Computed properties of Pd2Cu7Sn3 (P3m1)

Pd2Cu7Sn3 was built from Ni2Cu7Sn3 (P3m1; itself made from Cu3Sn by substitution) by replacing Ni by Pd.

How was it computed?
Quantum ESPRESSO relaxed the cell in PBEsol, with GBRV 1.5 ultrasoft PBEsol pseudopotentials, cutoffs of 60 Ry for the orbitals and 480 Ry for the density, and Gaussian smearing of 0.1 eV. A copy was also relaxed with the machine-learned potential SevenNet-0.

Computing times, on virtual CPUs of a shared Intel Xeon server
Method | k-points | One run
PBEsol (Quantum ESPRESSO) | 9×9×3 | 8.1 min on 8 CPUs
r2SCAN (VASP) | 9×9×3 | not given
TM (VASP) | 9×9×3 | not given
SevenNet-0 | n/a | under 1 s on 1 CPU
One run is the wall time to compute the 12-atom cell from scratch, at fixed geometry with those k-points, plus any analysis of its bands, orbitals and charges, which differs between methods.

A machine-learned potential finds that this structure, once disturbed, distorts and gains at least 41 meV per atom. The density of states is a broadened average over interpolated bands, and can be 20% or more from the value at the Fermi level itself.

What does the calculation predict?
Property | Method and value
Formation energy (eV/atom) | PBEsol gives −0.117, SevenNet-0 gives −0.106
Volume per atom (Å³) | PBEsol gives 14.35, SevenNet-0 gives 14.96
Density of states within 0.4 eV of E_F (states/eV per atom) | PBEsol gives 0.27

It has no band gap in PBEsol.

What is known of its stability?
At 0 K, SevenNet-0 finds a vibration that is very soft or unstable.

Where are the atoms?
data_Pd2Cu7Sn3
_symmetry_space_group_name_H-M 'P3m1'
_symmetry_Int_Tables_number 156
_cell_length_a 4.316
_cell_length_b 4.316
_cell_length_c 10.679
_cell_angle_alpha 90
_cell_angle_beta 90
_cell_angle_gamma 120
loop_
_atom_site_label
_atom_site_fract_x
_atom_site_fract_y
_atom_site_fract_z
Pd1 0.6667 0.3333 0.4239
Pd2 0.3333 0.6667 0.0732
Cu1 0.3333 0.6667 0.8198
Cu2 0 0 0.7544
Cu3 0.6667 0.3333 0.918
Cu4 0 0 0.5115
Cu5 0.3333 0.6667 0.577
Cu6 0.6667 0.3333 0.1723
Cu7 0 0 0.2509
Sn1 0 0 0.9995
Sn2 0.6667 0.3333 0.6724
Sn3 0.3333 0.6667 0.327